Relaxed structures: ZrS2

One point defect at a time was put into a sheet of ZrS2: S vacancy; Zr vacancy. The perfect cell has 36 atoms. Its lattice was held, and the atoms relaxed.

A neutral S vacancy in a sheet of ZrS2, 36-atom cell, spin-polarized, relaxed in PBEsol (GPAW):
35
Lattice="0 12.5675 0 -10.8838 -6.2838 0 0 0 15.9198" pbc="T T F"
S -5.38 -1.011 6.449
S -7.256 2.095 6.382
S -5.504 5.272 6.449
S 0 8.306 6.449
S -3.628 8.378 6.382
S -7.318 -4.116 6.539
S -9.037 -1.138 6.539
S -3.566 2.168 6.539
S -1.847 5.146 6.539
S -9.164 5.253 6.539
S -1.719 11.537 6.539
Zr -3.587 0.024 7.936
Zr -7.183 0.065 7.894
Zr -9.05 3.046 7.894
Zr -5.534 3.173 7.894
Zr 0 6.236 7.936
Zr -7.297 6.308 7.936
Zr -3.701 6.348 7.894
Zr -1.833 9.33 7.894
Zr -5.349 9.457 7.894
Zr -8.8 -2.986 8.198
Zr -2.084 3.298 8.198
Zr 0 12.255 8.198
S -9.138 -5.197 9.375
S -9.059 1.032 9.38
S -5.434 1.065 9.38
S -1.745 1.087 9.375
S 0 4.11 9.375
S -7.275 4.187 9.38
S -5.45 7.348 9.38
S -1.825 7.316 9.38
S -3.609 10.471 9.38
S -7.093 -2 9.514
S -3.791 4.283 9.514
S 0 10.284 9.514

A neutral Zr vacancy in a sheet of ZrS2, 36-atom cell, relaxed in PBEsol (GPAW):
35
Lattice="0 12.5675 0 -10.8838 -6.2838 0 0 0 15.9198" pbc="T T F"
S -8.88 5.122 5.978
S -7.25 -3.989 6.384
S -7.109 2.039 6.379
S -5.324 5.13 6.379
S -0.174 8.266 6.384
S -9.071 -0.977 6.476
S -3.693 8.337 6.476
S -5.261 -0.937 6.711
S -1.823 5.017 6.711
S -3.434 1.978 6.843
S -10.716 -4.575 7.176
S -1.4 11.561 7.176
Zr -9.103 3.214 7.454
Zr -7.339 6.27 7.454
Zr -5.455 -3.139 7.97
Zr -8.967 -2.937 7.97
Zr -7.22 0.089 7.97
Zr -5.455 3.145 7.97
Zr -3.691 6.201 7.97
Zr -0.013 6.287 7.97
Zr -1.944 9.227 7.97
Zr -3.571 0.02 8.485
Zr -1.807 3.076 8.485
S -9.51 -5.271 8.763
S -0.194 10.865 8.763
S -7.477 4.312 9.096
S -9.087 1.272 9.228
S -5.65 7.226 9.228
S -7.217 -2.047 9.463
S -1.84 7.267 9.463
S -10.736 -1.976 9.555
S -5.586 1.159 9.56
S -3.801 4.251 9.56
S -3.661 10.278 9.555
S -2.03 1.167 9.961
